Relaxed structures from a DFT study of B on Se's site in As2Se3 (C2/m)

They can include metastable forms and reference structures, such as a clean host or a free molecule. Learned potentials proposed many of the starting structures, and made any amorphous part.

A periodic cell (As20BSe29, charge -3), relaxed in r2SCAN+rVV10:
50
Lattice="-0.8078 0 9.4708 6.8407 -9.333 0.0162 6.8407 9.333 0.0162" pbc="T T T"
Se 5.089 -1.984 0.246
Se 5.084 1.99 0.241
Se 5.013 -5.643 0.311
Se 11.838 -0.001 0.344
Se 5.011 5.646 0.307
As 2.563 -1.618 1.076
As 2.562 1.619 1.075
As 9.506 -3.764 1.271
As 9.51 -0.002 1.291
As 9.511 3.77 1.283
Se 7.027 0.003 2.692
Se 7.082 -3.796 2.765
Se 7.085 3.793 2.77
Se 7.162 -7.501 2.87
Se 7.158 7.497 2.864
Se 10.243 -1.825 3.136
Se 10.248 1.826 3.14
Se 3.548 -3.775 3.304
Se 3.55 3.771 3.308
Se 3.583 -0.003 3.42
As 8.036 -1.874 4.053
As 8.042 1.868 4.057
As 8.149 -5.629 4.179
As 8.153 5.628 4.177
As 1.328 -0.01 4.257
As 4.718 -5.515 5.286
As 4.718 -1.773 5.31
As 4.721 1.781 5.313
As 4.7 5.513 5.26
As 11.783 0.002 5.538
Se 9.363 -3.677 6.268
Se 2.515 -1.874 6.332
Se 9.472 0.002 6.263
Se 2.515 1.876 6.332
Se 9.37 3.68 6.277
Se 5.824 0.001 6.608
Se 5.732 -3.786 6.708
Se 5.725 3.795 6.695
Se 5.81 -7.469 6.855
Se 5.804 7.472 6.854
As 10.209 -1.88 8.148
As 10.199 1.884 8.15
As 3.412 -3.694 8.197
As 3.397 3.698 8.19
As 3.122 0.002 8.299
Se 7.835 -5.616 9.134
Se 7.841 5.618 9.145
Se 7.832 -1.921 9.163
Se 7.834 1.92 9.162
B 1.496 0.001 9.453

A periodic cell (As20BSe29, charge -1), relaxed in r2SCAN+rVV10:
50
Lattice="-0.8078 0 9.4708 6.8407 -9.333 0.0162 6.8407 9.333 0.0162" pbc="T T T"
Se 5.031 -5.642 0.277
Se 4.81 1.889 0.3
Se 5.202 5.73 0.273
Se 5.107 -1.899 0.36
Se 11.838 0.191 0.714
As 2.349 1.63 0.938
As 9.672 -3.55 1.114
As 2.604 -1.729 1.241
As 9.391 -0.046 1.182
As 9.336 3.848 1.36
Se 7.061 7.488 2.57
Se 7.092 3.741 2.679
Se 6.997 -7.445 2.817
Se 7.114 -3.913 2.756
Se 7.017 -0.047 2.942
Se 10.231 -1.937 3.058
Se 3.367 -0.019 3.201
Se 3.354 -3.758 3.294
Se 3.557 3.615 3.282
Se 10.372 1.836 3.453
As 1.14 -0.041 4.017
As 7.9 5.589 3.998
As 8.053 -2.041 4.11
As 8.086 -5.601 4.25
As 8.107 1.495 4.505
As 4.521 5.16 4.943
As 11.467 0.363 5.099
As 4.624 -5.444 5.25
As 4.904 -1.843 5.443
As 4.833 1.652 5.372
Se 9.331 -3.774 6.139
Se 9.252 -0.07 6.094
Se 2.66 -1.883 6.326
Se 2.541 1.716 6.312
Se 9.318 3.768 6.412
Se 5.693 3.607 6.546
Se 5.66 -7.373 6.572
Se 5.785 -3.745 6.777
Se 5.879 -0.052 6.823
Se 6.761 8.473 7.946
As 3.162 3.492 7.991
As 10.099 2.101 8.134
As 3.16 -0.155 8.23
As 3.478 -3.672 8.294
As 11.274 -1.485 8.497
Se 7.718 -5.756 8.927
Se 8.022 -1.802 9.064
Se 7.769 1.958 9.143
Se 7.834 5.598 9.232
B 1.31 -0.21 9.296

A periodic cell (As20BSe29, charge +1), relaxed in r2SCAN+rVV10:
50
Lattice="-0.8078 0 9.4708 6.8407 -9.333 0.0162 6.8407 9.333 0.0162" pbc="T T T"
Se 5.041 -5.634 0.259
Se 5.162 -1.909 0.271
Se 5.015 1.779 0.267
Se 5.021 5.534 0.434
Se 11.822 0.016 0.468
As 2.638 1.654 0.936
As 2.744 -1.815 1.182
As 9.552 3.797 1.156
As 9.552 -3.782 1.307
As 9.511 -0.013 1.3
Se 7.145 7.474 2.615
Se 7.062 -7.46 2.78
Se 6.998 -3.833 2.809
Se 6.965 0.033 2.841
Se 7.092 3.671 2.778
Se 10.135 -1.918 3.173
Se 3.475 -3.746 3.316
Se 10.351 1.86 3.32
Se 3.526 3.664 3.295
Se 3.454 -0.024 3.4
As 7.93 -1.899 4.132
As 1.168 -0.043 4.083
As 8.043 5.627 4.072
As 7.994 -5.653 4.175
As 7.997 1.852 4.189
As 4.512 5.224 5.029
As 11.372 0.353 5.113
As 4.644 -5.43 5.228
As 4.692 -1.868 5.262
As 4.683 1.689 5.314
Se 9.349 -3.788 6.32
Se 9.342 -0.016 6.313
Se 2.54 -1.892 6.371
Se 2.502 1.78 6.373
Se 9.323 3.749 6.368
Se 5.647 -7.391 6.572
Se 5.649 3.668 6.575
Se 5.708 -3.728 6.719
Se 5.645 -0.091 6.778
As 10.172 1.945 8.035
As 3.259 3.648 7.954
As 3.444 -3.699 8.085
Se 0.033 -0.509 8.102
As 3.404 -0.112 8.284
As 10.555 -1.876 8.404
Se 8.168 -1.9 9.045
Se 7.804 -5.764 9.071
Se 7.847 1.926 9.153
Se 7.859 5.696 9.18
B 1.453 -0.17 9.328

A periodic cell (As20BSe29, charge +3), relaxed in r2SCAN+rVV10:
50
Lattice="-0.8078 0 9.4708 6.8407 -9.333 0.0162 6.8407 9.333 0.0162" pbc="T T T"
Se 4.915 1.845 0.227
Se 4.951 5.629 0.18
Se 4.982 -5.587 0.267
Se 11.816 0.067 0.292
Se 5.055 -1.827 0.371
As 9.398 -3.605 1.209
B 3.44 -0.939 1.291
As 9.413 -0.057 1.265
As 2.675 2.203 1.288
As 9.201 3.498 1.41
As 2.084 -2.398 1.587
Se 6.988 -0.098 2.527
Se 7.039 -3.751 2.607
Se 6.988 3.578 2.585
Se 7.033 7.663 2.707
Se 7.084 -7.328 2.829
Se 3.617 0.072 3.026
Se 3.481 3.808 2.96
Se 3.425 -3.778 3.144
Se 10.181 -1.88 3.052
Se 10.08 1.839 3.136
As 7.887 -1.917 3.94
As 1.34 0.159 4.022
As 7.768 1.773 3.958
As 8.181 -5.629 4.202
As 8.522 5.659 4.844
As 4.934 1.908 5.349
As 4.966 -5.521 5.421
As 4.934 -1.815 5.375
As 11.782 0.064 5.391
As 4.984 5.651 5.392
Se 2.6 1.917 5.942
Se 2.574 -1.811 6.074
Se 9.534 -3.657 6.195
Se 9.535 0.047 6.16
Se 9.431 3.775 6.176
Se 5.864 -7.384 6.755
Se 5.8 -3.676 6.826
Se 5.727 0.027 6.751
Se 5.851 3.77 6.78
Se 5.896 7.54 6.77
As 3.275 3.884 8.023
As 10.17 -1.791 8.07
As 3.319 -3.838 8.313
As 10.151 1.824 8.262
As 2.835 -0.069 8.869
Se 7.821 -5.561 9.038
Se 7.825 -1.815 8.984
Se 7.772 1.842 9.09
Se 7.659 5.625 9.163

A periodic cell (As20BSe29, charge -2, atomic moments summing to 0.6 μB), relaxed in r2SCAN+rVV10:
50
Lattice="-0.8078 0 9.4708 6.8407 -9.333 0.0162 6.8407 9.333 0.0162" pbc="T T T"
B 2.024 -0.013 0.113
Se 4.983 -5.649 0.342
Se 4.955 -1.819 0.302
Se 4.942 1.817 0.304
Se 4.96 5.651 0.347
As 9.806 -0.012 0.789
As 2.558 -1.76 1.274
As 2.553 1.747 1.258
As 9.56 3.693 1.435
As 9.555 -3.713 1.458
Se 7.027 -7.462 2.658
Se 6.98 -0.002 2.732
Se 7.039 7.462 2.652
Se 7.022 -3.714 2.767
Se 7.033 3.715 2.751
Se 10.232 -1.849 3.16
Se 10.227 1.841 3.158
Se 3.417 -3.771 3.288
Se 3.335 0.004 3.34
Se 3.407 3.762 3.271
As 1.071 0.004 4.04
As 8.017 -5.563 4.124
As 8.01 -1.802 4.063
As 8.006 1.8 4.057
As 8.018 5.565 4.117
As 4.715 -5.527 5.259
As 4.719 5.544 5.29
As 4.787 -1.81 5.47
As 11.777 0.001 5.526
As 4.788 1.817 5.476
Se 9.467 0.002 6.199
Se 9.422 -3.669 6.349
Se 2.525 -1.865 6.355
Se 2.527 1.864 6.357
Se 9.437 3.653 6.359
Se 5.753 -3.72 6.706
Se 5.748 3.724 6.725
Se 5.787 0.003 6.819
Se 5.774 -7.441 6.865
Se 5.769 7.451 6.879
As 3.273 -3.646 8.223
As 10.167 -1.854 8.206
As 10.213 1.892 8.177
As 3.262 3.66 8.221
As 2.964 0.002 8.341
Se 7.797 -5.699 9.192
Se 7.815 -1.866 9.173
Se -0.7 0.003 9.197
Se 7.832 1.865 9.165
Se 7.805 5.693 9.191

A periodic cell (As20BSe29, atomic moments summing to 0.6 μB), relaxed in r2SCAN+rVV10:
50
Lattice="-0.8078 0 9.4708 6.8407 -9.333 0.0162 6.8407 9.333 0.0162" pbc="T T T"
Se 4.994 -5.645 0.281
Se 4.956 5.637 0.337
Se 5.039 -1.892 0.381
Se 5.004 1.887 0.427
As 9.304 0.023 1.093
As 2.632 -1.681 1.231
As 2.613 1.639 1.214
As 9.462 3.774 1.448
As 9.438 -3.809 1.52
Se 6.978 -7.546 2.455
Se 7.014 7.522 2.457
Se 7.351 -0.006 2.569
Se 7.035 -3.741 2.742
Se 7.077 3.75 2.73
Se 10.325 1.901 3.148
Se 10.324 -1.916 3.162
Se 3.29 0.025 3.275
Se 3.323 -3.741 3.411
Se 3.258 3.751 3.386
As 0.957 -0.002 3.91
As 7.809 -5.672 4.017
As 7.878 5.662 4.038
As 8.231 -1.828 4.215
As 8.22 1.868 4.186
As 4.784 -5.488 5.309
As 4.812 -1.814 5.449
As 4.816 5.529 5.386
As 11.69 -0.028 5.47
As 4.822 1.857 5.475
Se 9.354 -0.009 6.067
Se 9.438 -3.628 6.427
Se 2.526 -1.821 6.391
Se 2.529 1.848 6.394
Se 9.449 3.628 6.397
Se 5.8 -3.702 6.714
Se 5.849 0.014 6.723
Se 5.816 3.722 6.769
Se 5.712 -7.484 6.859
Se 5.746 7.464 6.869
As 2.998 0.002 8.107
As 10.109 -2.046 8.231
As 10.21 2.033 8.159
As 3.355 -3.573 8.318
As 3.334 3.582 8.348
Se 7.833 -5.732 9.233
Se 7.687 -1.96 9.215
Se -0.656 -0.021 9.157
Se 7.679 1.988 9.248
Se 7.849 5.716 9.219
B 1.296 -0.029 9.423

A periodic cell (As20BSe29, charge +2, atomic moments summing to 0.6 μB), relaxed in r2SCAN+rVV10:
50
Lattice="-0.8078 0 9.4708 6.8407 -9.333 0.0162 6.8407 9.333 0.0162" pbc="T T T"
Se 4.863 1.794 0.215
Se 4.957 5.628 0.181
Se 5 -5.571 0.278
Se 11.847 0.053 0.304
Se 4.979 -1.83 0.377
As 9.41 -3.592 1.2
B 3.319 -1.001 1.297
As 9.432 -0.04 1.263
As 2.661 2.196 1.292
As 9.226 3.509 1.38
As 2.039 -2.534 1.633
Se 6.984 -0.086 2.503
Se 6.985 3.599 2.549
Se 7.039 -3.733 2.603
Se 6.96 7.722 2.662
Se 7.039 -7.291 2.843
Se 3.525 0.054 3.003
Se 3.472 3.796 2.96
Se 10.178 -1.878 3.073
Se 10.064 1.844 3.117
Se 3.653 -3.854 3.366
As 7.878 -1.895 3.929
As 7.747 1.801 3.926
As 1.239 0.128 3.963
As 8.186 -5.636 4.228
As 8.612 5.622 4.863
As 4.921 1.922 5.343
As 4.958 -5.432 5.362
As 4.929 -1.778 5.355
As 11.817 0.078 5.432
As 5.034 5.657 5.396
Se 2.589 1.936 5.958
Se 2.58 -1.808 6.092
Se 9.567 -3.658 6.192
Se 9.549 0.052 6.172
Se 9.464 3.75 6.232
Se 5.843 -3.624 6.745
Se 5.88 -7.454 6.826
Se 5.698 0.086 6.771
Se 5.871 3.767 6.776
Se 5.905 7.54 6.799
As 3.263 3.874 7.997
As 10.183 -1.788 8.072
As 3.286 -3.823 8.303
As 10.255 1.83 8.26
As 2.728 -0.107 8.882
Se 7.823 -5.537 9.022
Se 7.827 -1.808 8.984
Se 7.695 5.607 9.001
Se 7.821 1.848 9.115

A periodic cell (As20BSe29, charge -3), relaxed in r2SCAN+rVV10:
50
Lattice="-0.8078 0 9.4708 6.8407 -9.333 0.0162 6.8407 9.333 0.0162" pbc="T T T"
Se 4.98 -5.519 0.333
Se 4.952 5.544 0.275
Se 5.081 -1.747 0.405
Se 11.888 0.031 0.375
Se 4.95 1.857 0.496
As 9.339 -3.803 1.183
As 9.578 -0.014 1.331
As 9.419 3.81 1.276
As 2.747 1.688 1.722
As 2.88 -1.526 1.89
Se 7.043 0.029 2.637
Se 7.026 -3.696 2.658
Se 7.066 3.754 2.68
Se 7.159 7.435 2.771
Se 7.037 -7.376 2.971
Se 3.437 3.853 3.082
Se 3.463 -3.76 3.233
Se 10.236 -1.861 3.172
B 3.145 0.159 3.201
Se 10.236 1.876 3.247
As 7.987 -1.867 3.966
As 7.985 1.889 4.031
As 8.029 5.658 4.116
As 8.132 -5.639 4.227
As 1.39 0.121 4.347
As 4.533 1.214 4.43
As 4.783 -2.007 5.359
As 4.896 -5.573 5.5
As 11.844 0.029 5.464
As 5.108 5.531 5.538
Se 2.614 1.9 5.83
Se 2.51 -1.87 6.209
Se 9.612 -3.68 6.29
Se 5.698 -0.017 6.317
Se 9.563 0.018 6.289
Se 9.491 3.747 6.353
Se 5.89 -7.441 6.849
Se 5.866 -3.72 6.814
Se 5.888 3.78 6.823
Se 5.93 7.583 6.862
As 10.19 -1.825 8.127
As 10.181 1.903 8.213
As 3.361 3.797 8.196
As 3.232 -3.687 8.317
As 3.265 -0.004 8.444
Se 7.864 -1.731 9.044
Se 7.789 -5.504 9.062
Se 7.864 1.87 9.148
Se 7.828 5.603 9.223
Se 1.024 -0.024 9.341

A periodic cell (As20BSe29, charge -1), relaxed in r2SCAN+rVV10:
50
Lattice="-0.8078 0 9.4708 6.8407 -9.333 0.0162 6.8407 9.333 0.0162" pbc="T T T"
Se 5.151 -5.505 0.31
Se 5.209 -1.752 0.252
Se 5.019 5.603 0.321
Se 11.873 -0.02 0.377
Se 5.227 1.933 0.431
As 2.632 -2.001 0.906
As 9.536 3.757 1.036
As 9.383 -3.613 1.219
As 9.552 0.002 1.301
As 2.339 0.994 2.164
Se 7.061 3.822 2.566
Se 7.027 0.081 2.662
Se 7.071 -3.59 2.754
Se 7.097 -7.311 2.881
Se 7.343 7.465 2.87
Se 10.239 -1.663 3.211
Se 10.231 2.002 3.151
Se 3.506 3.85 3.301
Se 3.544 -3.823 3.369
B 2.073 -0.653 3.414
As 8.001 1.946 3.942
As 8.06 -5.463 4.134
As 8.019 -1.73 4.107
As 3.836 -1.559 4.144
As 8.012 5.484 4.114
As 4.516 5.4 5.021
As 1.315 0.016 5.239
As 4.885 1.699 5.33
As 5.122 -5.636 5.505
As 11.95 0.002 5.561
Se 2.554 1.903 6.138
Se 2.57 -1.847 6.184
Se 9.344 -3.642 6.264
Se 9.604 0.114 6.336
Se 9.672 3.733 6.348
Se 5.7 3.685 6.401
Se 5.93 -3.768 6.758
Se 5.853 0.076 6.843
Se 5.776 7.497 6.932
Se 5.922 -7.459 6.987
As 3.805 -3.837 8.033
As 10.304 -1.877 8.054
As 10.281 1.806 8.148
As 3.876 0.156 8.307
As 3.335 3.653 8.54
Se 7.87 5.619 8.903
Se 7.878 1.982 9.043
Se 7.79 -1.794 9.184
Se 7.875 -5.578 9.378
Se 0.884 0.032 9.471

A periodic cell (As20BSe29, charge -2, atomic moments summing to 0.7 μB), relaxed in r2SCAN+rVV10:
50
Lattice="-0.8078 0 9.4708 6.8407 -9.333 0.0162 6.8407 9.333 0.0162" pbc="T T T"
Se 4.978 -5.511 0.335
Se 5.094 -1.732 0.34
Se 4.962 5.543 0.293
Se 11.882 0.031 0.406
Se 4.985 1.862 0.494
As 9.341 -3.782 1.175
As 9.439 3.79 1.29
As 9.563 -0.013 1.356
As 2.781 1.718 1.662
As 2.885 -1.521 1.857
Se 7.002 -3.705 2.624
Se 7.006 0.018 2.63
Se 7.056 3.75 2.687
Se 7.206 7.426 2.716
Se 7.064 -7.381 2.905
Se 3.433 3.863 3.073
Se 10.188 -1.878 3.189
B 3.126 0.189 3.185
Se 3.453 -3.783 3.264
Se 10.208 1.857 3.254
As 7.932 -1.881 3.962
As 7.951 1.87 4.035
As 8.021 5.633 4.104
As 8.125 -5.626 4.186
As 1.362 0.153 4.322
As 4.52 1.221 4.446
As 4.776 -2.016 5.374
As 4.889 -5.575 5.499
As 11.866 0.028 5.486
As 5.115 5.556 5.556
Se 2.59 1.91 5.811
Se 2.517 -1.856 6.245
Se 9.618 -3.685 6.317
Se 5.677 0.006 6.318
Se 9.576 0.01 6.305
Se 9.48 3.736 6.364
Se 5.855 -3.734 6.826
Se 5.885 3.8 6.846
Se 5.901 -7.44 6.857
Se 5.948 7.591 6.892
As 10.21 -1.809 8.157
As 10.187 1.893 8.216
As 3.387 3.826 8.177
As 3.22 -3.713 8.277
As 3.324 0.001 8.407
Se 7.802 -5.517 9.062
Se 7.871 -1.74 9.05
Se 7.868 1.87 9.159
Se 7.832 5.602 9.247
Se 1.049 -0.069 9.435

A periodic cell (As20BSe29, charge -3), relaxed in r2SCAN+rVV10:
50
Lattice="-0.8078 0 9.4708 6.8407 -9.333 0.0162 6.8407 9.333 0.0162" pbc="T T T"
Se 5.144 -1.801 0.219
Se 5.207 1.952 0.329
Se 5.07 5.67 0.254
Se 4.923 -5.62 0.372
Se 11.775 0.094 0.408
As 2.568 -1.808 1.146
As 2.639 1.84 1.161
As 9.462 0.068 1.305
As 9.441 3.752 1.324
As 9.31 -3.911 1.429
Se 7.143 -3.835 2.698
Se 7.252 7.515 2.699
Se 7.093 -7.464 2.817
Se 6.989 3.911 2.83
Se 3.547 -3.787 3.027
Se 6.964 0.016 3.064
Se 10.128 1.993 3.147
Se 10.712 -1.756 3.199
Se 3.498 -0.038 3.229
Se 3.426 3.792 3.239
As 8.23 5.634 4.068
As 8.056 -5.581 4.157
As 1.225 0.089 4.155
As 7.95 1.964 4.21
As 8.106 -1.612 4.651
As 11.399 -0.291 4.893
As 4.539 1.056 5.162
As 5.741 -2.067 5.38
As 4.832 5.536 5.409
As 5.068 -5.642 5.623
Se 9.143 0.044 6.114
Se 2.541 1.91 6.158
Se 9.563 3.836 6.245
Se 9.412 -3.708 6.347
Se 2.772 -1.738 6.296
B 4.599 -0.684 6.304
Se 5.72 7.568 6.471
Se 5.836 3.848 6.861
Se 5.774 -7.426 7.033
Se 5.979 -3.823 7.041
As 3.369 -3.55 8.042
As 3.683 -0.07 8.073
As 10.084 -2.032 8.221
As 3.747 3.697 8.182
As 10.319 1.934 8.291
Se 7.809 5.821 9.056
Se 7.79 -1.891 9.168
Se 7.771 1.822 9.181
Se 7.815 -5.63 9.266
Se 0.781 0.097 9.276

A periodic cell (As20BSe29, charge -1), relaxed in r2SCAN+rVV10:
50
Lattice="-0.8078 0 9.4708 6.8407 -9.333 0.0162 6.8407 9.333 0.0162" pbc="T T T"
Se 5.196 1.931 0.247
Se 5.136 5.601 0.245
Se 5.061 -1.703 0.296
Se 11.745 0.015 0.386
Se 4.998 -5.56 0.457
As 2.505 -1.752 1.02
As 9.421 -0.003 1.206
As 2.564 1.856 1.227
As 9.579 3.764 1.433
As 9.314 -3.816 1.473
Se 7.125 -3.58 2.68
Se 7.007 7.484 2.656
Se 6.957 3.792 2.764
Se 7.159 -7.5 2.91
Se 6.941 0.124 2.868
Se 3.377 -3.749 3.069
Se 10.273 -1.707 3.235
Se 3.459 -0.123 3.215
Se 10.194 1.979 3.151
Se 3.517 3.774 3.241
As 7.999 5.628 4.003
As 8.036 -1.816 4.062
As 1.16 -0.095 4.1
As 7.966 1.963 4.135
As 8.37 -5.834 4.491
As 4.488 1.148 5.079
As 11.711 0.006 5.401
As 4.886 5.577 5.425
As 5.451 -2.11 5.511
As 5.052 -5.555 5.56
Se 3.076 -1.89 6.118
Se 2.394 1.824 6.092
Se 9.48 -3.661 6.277
Se 9.486 0.112 6.274
Se 9.594 3.852 6.337
B 4.646 -0.479 6.426
Se 5.833 7.55 6.745
Se 5.877 -7.464 6.829
Se 5.738 3.772 6.783
Se 6.062 -3.867 7.092
As 10.103 1.835 8.126
As 3.454 -3.732 8.248
As 10.21 -1.969 8.241
As 3.688 0.014 8.168
As 3.661 3.8 8.175
Se 7.816 1.836 9.011
Se 7.893 5.795 8.976
Se 7.834 -1.891 9.146
Se 0.718 0.132 9.262
Se 7.733 -5.615 9.355

A periodic cell (As20BSe29, charge -2, atomic moments summing to 0.5 μB), relaxed in r2SCAN+rVV10:
50
Lattice="-0.8078 0 9.4708 6.8407 -9.333 0.0162 6.8407 9.333 0.0162" pbc="T T T"
Se 5.016 -5.522 0.299
Se 5.094 -1.854 0.278
Se 5.089 1.853 0.279
Se 5.015 5.519 0.301
Se 11.838 0 0.416
As 2.604 -1.754 1.232
As 2.601 1.751 1.233
As 9.463 0 1.288
As 9.429 -3.794 1.435
As 9.43 3.79 1.435
Se 7.069 -3.707 2.642
Se 6.957 -0.001 2.572
Se 7.074 3.705 2.641
Se 7.123 -7.433 2.852
Se 7.126 7.43 2.852
Se 3.457 -0.001 3.084
Se 3.541 -3.759 3.158
Se 10.163 -1.851 3.228
Se 10.166 1.847 3.229
Se 3.534 3.757 3.154
As 7.856 -1.862 3.962
As 7.858 1.86 3.961
As 1.267 0 4.11
As 8.322 -5.808 4.365
As 8.327 5.807 4.367
As 4.904 -5.525 5.408
As 4.904 5.521 5.409
As 4.923 -1.664 5.495
As 11.732 -0.006 5.46
As 4.921 1.663 5.493
Se 2.514 1.899 6.05
Se 2.515 -1.898 6.051
Se 9.499 -3.693 6.313
Se 9.501 3.689 6.31
Se 9.527 -0.004 6.353
B 5.159 0 6.704
Se 5.874 -7.436 6.753
Se 5.797 -3.667 6.795
Se 5.795 3.663 6.797
Se 5.877 7.426 6.754
As 3.298 -3.822 8.172
As 10.19 -1.855 8.24
As 3.872 0 8.224
As 10.19 1.849 8.238
As 3.295 3.816 8.175
Se 7.857 -1.849 9.111
Se 7.857 1.845 9.112
Se 7.807 -5.589 9.177
Se 7.809 5.584 9.178
Se 0.843 -0.002 9.268

A periodic cell (As20BSe29, charge +3), relaxed in r2SCAN+rVV10:
50
Lattice="-0.8078 0 9.4708 6.8407 -9.333 0.0162 6.8407 9.333 0.0162" pbc="T T T"
Se 12.225 -0.012 0.043
Se 5.227 -5.454 0.331
Se 5.105 -1.749 0.266
Se 4.91 1.782 0.441
Se 4.978 5.389 0.385
As 2.804 -1.722 1.133
As 9.792 0.008 1.193
As 9.745 3.908 1.262
As 9.222 -3.818 1.612
As 2.714 1.884 1.581
Se 7.318 0.178 2.545
Se 7.005 -3.556 2.74
Se 7.215 3.688 2.717
Se 7.082 7.353 2.662
Se 7.072 -7.615 2.955
Se 3.499 -3.623 3.249
Se 10.272 -1.979 3.219
Se 3.489 -0.006 3.169
Se 3.323 3.694 3.176
Se 10.532 1.928 3.398
As 8.008 -1.76 4.007
As 1.234 -0.233 4.078
As 8.154 1.886 4.092
As 8.063 5.587 4.084
As 8.115 -6.075 4.595
As 11.813 0.512 5.043
As 4.826 -5.233 5.209
As 4.985 1.944 5.409
As 4.919 -1.619 5.497
As 4.985 5.619 5.571
Se 2.583 1.811 6.095
Se 9.461 -3.739 6.308
Se 2.647 -1.834 6.357
Se 9.881 0.02 6.394
Se 9.53 3.833 6.357
Se 6.002 -7.174 6.509
Se 5.864 -3.522 6.743
Se 5.807 0.208 6.88
Se 5.839 3.702 6.879
Se 5.889 7.435 6.966
B 11.075 -0.989 7.743
As 3.451 -3.693 8.038
As 10.465 2.093 8.18
As 9.905 -2.531 8.339
As 3.197 3.522 8.368
As 2.89 -0.211 8.55
Se 8.165 1.922 9.146
Se 7.857 -1.737 9.198
Se 7.989 5.575 9.161
Se 7.745 -5.69 9.257

A periodic cell (As20BSe29, charge -3), relaxed in r2SCAN+rVV10:
50
Lattice="-0.8078 0 9.4708 6.8407 -9.333 0.0162 6.8407 9.333 0.0162" pbc="T T T"
Se 4.912 -5.586 0.324
Se 4.895 1.782 0.335
Se 5.081 5.348 0.318
Se 5.079 -1.935 0.368
Se 11.877 0.277 0.48
As 2.482 1.702 0.937
As 9.656 -3.671 1.074
As 9.487 -0.125 1.141
As 2.593 -1.693 1.197
As 9.33 3.801 1.497
Se 7.048 7.607 2.572
Se 6.997 3.844 2.71
Se 7.061 -3.928 2.784
Se 7.045 -0.167 2.815
Se 7.014 -7.376 2.907
Se 10.285 -1.96 3.061
Se 3.372 -0.017 3.244
Se 3.311 -3.756 3.276
Se 10.272 1.787 3.306
Se 3.533 3.618 3.304
As 8.066 -2.034 4.03
As 7.854 5.687 3.995
As 1.164 0.013 4.109
As 8.065 -5.609 4.278
As 8.13 1.518 4.326
As 4.57 5.119 4.949
As 4.508 -5.585 5.228
As 4.754 1.606 5.34
As 4.851 -1.955 5.382
As 11.385 -0.053 5.858
Se 9.022 0.068 6.193
Se 9.507 -3.725 6.287
Se 2.633 -1.917 6.277
Se 2.532 1.725 6.304
Se 9.186 3.799 6.368
Se 5.727 3.565 6.532
Se 5.583 -7.335 6.678
Se 5.717 -3.833 6.706
Se 5.868 -0.125 6.71
Se 0.148 -0.551 7.816
As 3.367 3.706 8.05
As 11.527 -1.29 8.159
As 9.957 2.152 8.179
As 3.341 -3.65 8.269
As 3.266 -0.08 8.251
Se 7.829 -5.692 8.903
Se 8.201 -1.881 8.967
Se 7.693 1.925 9.229
Se 7.794 5.668 9.208
B 1.425 -0.115 9.305

A periodic cell (As20BSe29, charge +1), relaxed in r2SCAN+rVV10:
50
Lattice="-0.8078 0 9.4708 6.8407 -9.333 0.0162 6.8407 9.333 0.0162" pbc="T T T"
Se 5.01 -1.771 0.264
Se 5.165 1.917 0.254
Se 5.038 5.639 0.257
Se 5.024 -5.534 0.438
Se 11.833 -0.017 0.476
As 2.641 -1.654 0.927
As 9.553 -3.803 1.153
As 2.746 1.82 1.174
As 9.52 0.012 1.291
As 9.56 3.773 1.313
Se 7.147 -7.479 2.615
Se 7.1 -3.671 2.792
Se 6.978 -0.042 2.842
Se 7.003 3.842 2.811
Se 7.077 7.464 2.794
Se 10.132 1.918 3.183
Se 3.525 -3.666 3.305
Se 10.342 -1.856 3.328
Se 3.472 3.753 3.323
Se 3.445 0.018 3.414
As 8.045 -5.634 4.077
As 1.162 0.052 4.099
As 7.924 1.899 4.128
As 7.995 -1.854 4.204
As 7.997 5.649 4.183
As 4.525 -5.226 5.031
As 11.376 -0.344 5.108
As 4.633 5.425 5.226
As 4.673 -1.688 5.313
As 4.67 1.868 5.258
Se 9.349 0.022 6.303
Se 9.356 3.788 6.319
Se 9.312 -3.751 6.359
Se 2.491 -1.774 6.372
Se 2.526 1.892 6.374
Se 5.657 -3.666 6.567
Se 5.647 7.383 6.565
Se 5.705 3.728 6.717
Se 5.635 0.089 6.774
As 3.255 -3.646 7.941
As 10.171 -1.947 8.025
Se 0.028 0.515 8.095
As 3.451 3.699 8.08
As 3.405 0.117 8.284
As 10.575 1.872 8.41
Se 8.18 1.895 9.04
Se 7.81 5.76 9.071
Se 7.852 -5.693 9.178
Se 7.841 -1.938 9.156
B 1.445 0.171 9.326

A periodic cell (As20BSe29, charge +1), relaxed in HSE06:
50
Lattice="-0.8078 0 9.4708 6.8407 -9.333 0.0162 6.8407 9.333 0.0162" pbc="T T T"
Se 5.043 -5.653 0.129
Se 5.177 -1.962 0.156
Se 4.925 1.64 0.325
Se 11.829 0.081 0.555
Se 5.001 5.603 0.601
As 2.578 1.542 0.803
As 9.55 3.801 1.004
As 2.741 -1.91 1.083
As 9.503 0.093 1.213
As 9.579 -3.597 1.458
Se 7.163 7.478 2.679
Se 7.163 3.667 2.835
Se 7.076 -7.452 2.955
Se 6.962 -3.831 2.966
Se 6.953 0.04 2.968
Se 10.076 -1.924 3.223
Se 10.344 1.884 3.342
Se 3.484 -3.76 3.384
Se 3.412 0.015 3.42
Se 3.493 3.719 3.368
As 8.017 5.621 4.116
As 7.882 -1.868 4.231
As 1.113 -0.071 4.178
As 8.014 -5.618 4.307
As 8.052 1.851 4.271
As 4.334 -1.825 4.826
As 11.421 0.378 5.018
As 4.509 5.208 5.079
As 4.758 -5.415 5.254
As 4.793 1.746 5.4
Se 9.443 -0.095 6.219
Se 2.464 -1.91 6.275
Se 2.559 1.809 6.336
Se 9.403 3.705 6.29
Se 9.353 -3.794 6.419
Se 5.639 -7.406 6.578
Se 5.702 3.708 6.553
Se 5.729 -3.747 6.731
Se 5.566 -0.071 6.805
As 10.235 1.973 7.904
As 3.099 3.64 7.91
As 3.613 -3.682 7.955
Se -0.033 -0.644 8.055
As 3.516 -0.122 8.205
As 10.69 -1.842 8.572
Se 7.771 -5.86 9.003
Se 8.268 -1.823 9.07
Se 7.841 1.963 9.109
Se 7.823 5.671 9.141
B 1.375 -0.274 9.259
